Relaxed structures: Ba2ZrTaO6

In Ba2ZrTaO6, a fraction x of the Ba atoms was replaced by Sr. Every composition used one cell of 10 atoms with 2 of these sites, and the atoms and the lattice relaxed.

Ba2ZrTaO6 (Fm-3m), relaxed in r2SCAN (our DFT code):
{"group": "Fm-3m", "cell": {"a": 8.297}, "sites": [["Ba", "8c", 0.25, 0.25, 0.25], ["O", "24e", 0, 0, 0.2561], ["Ta", "4b", 0, 0, 0.5], ["Zr", "4a", 0, 0, 0]]}

Ba2ZrTaO6 (Fm-3m), relaxed in SG4 (VASP):
{"group": "Fm-3m", "cell": {"a": 8.253}, "sites": [["Ba", "8c", 0.25, 0.25, 0.25], ["O", "24e", 0, 0, 0.2555], ["Ta", "4b", 0, 0, 0.5], ["Zr", "4a", 0, 0, 0]]}

Ba2ZrTaO6 (Fm-3m), relaxed in r2SCAN+D3(BJ)-ATM (our DFT code):
{"group": "Fm-3m", "cell": {"a": 8.281}, "sites": [["Ba", "8c", 0.25, 0.25, 0.25], ["O", "24e", 0, 0, 0.256], ["Ta", "4b", 0, 0, 0.5], ["Zr", "4a", 0, 0, 0]]}

Ba2ZrTaO6 (Fm-3m), relaxed in HSE06 (our DFT code):
{"group": "Fm-3m", "cell": {"a": 8.274}, "sites": [["Ba", "8c", 0.25, 0.25, 0.25], ["O", "24e", 0, 0, 0.2559], ["Ta", "4b", 0, 0, 0.5], ["Zr", "4a", 0, 0, 0]]}

BaSrZrTaO6 (F-43m), relaxed in PBEsol (our DFT code):
{"group": "F-43m", "cell": {"a": 8.2}, "sites": [["Ba", "4c", 0.25, 0.25, 0.25], ["O", "24f", 0, 0, 0.2554], ["Sr", "4d", 0.25, 0.25, 0.75], ["Ta", "4b", 0, 0, 0.5], ["Zr", "4a", 0, 0, 0]]}

BaSrZrTaO6 (F-43m), relaxed in SG4 (VASP):
{"group": "F-43m", "cell": {"a": 8.206}, "sites": [["Ba", "4c", 0.25, 0.25, 0.25], ["O", "24f", 0, 0, 0.2553], ["Sr", "4d", 0.25, 0.25, 0.75], ["Ta", "4b", 0, 0, 0.5], ["Zr", "4a", 0, 0, 0]]}

BaSrZrTaO6 (F-43m), relaxed in r2SCAN+D3(BJ)-ATM (our DFT code):
{"group": "F-43m", "cell": {"a": 8.224}, "sites": [["Ba", "4c", 0.25, 0.25, 0.25], ["O", "24f", 0, 0, 0.2557], ["Sr", "4d", 0.25, 0.25, 0.75], ["Ta", "4b", 0, 0, 0.5], ["Zr", "4a", 0, 0, 0]]}

BaSrZrTaO6 (F-43m), relaxed in HSE06 (our DFT code):
{"group": "F-43m", "cell": {"a": 8.22}, "sites": [["Ba", "4c", 0.25, 0.25, 0.25], ["O", "24f", 0, 0, 0.2556], ["Sr", "4d", 0.25, 0.25, 0.75], ["Ta", "4b", 0, 0, 0.5], ["Zr", "4a", 0, 0, 0]]}

Sr2ZrTaO6 (Fm-3m), unstable to distortion according to a learned potential, relaxed in SG4 (VASP):
{"group": "Fm-3m", "cell": {"a": 8.157}, "sites": [["O", "24e", 0, 0, 0.255], ["Sr", "8c", 0.25, 0.25, 0.25], ["Ta", "4b", 0, 0, 0.5], ["Zr", "4a", 0, 0, 0]]}

Sr2ZrTaO6 (Fm-3m), unstable to distortion according to a learned potential, relaxed in r2SCAN+D3(BJ)-ATM (our DFT code):
{"group": "Fm-3m", "cell": {"a": 8.163}, "sites": [["O", "24e", 0, 0, 0.2554], ["Sr", "8c", 0.25, 0.25, 0.25], ["Ta", "4b", 0, 0, 0.5], ["Zr", "4a", 0, 0, 0]]}
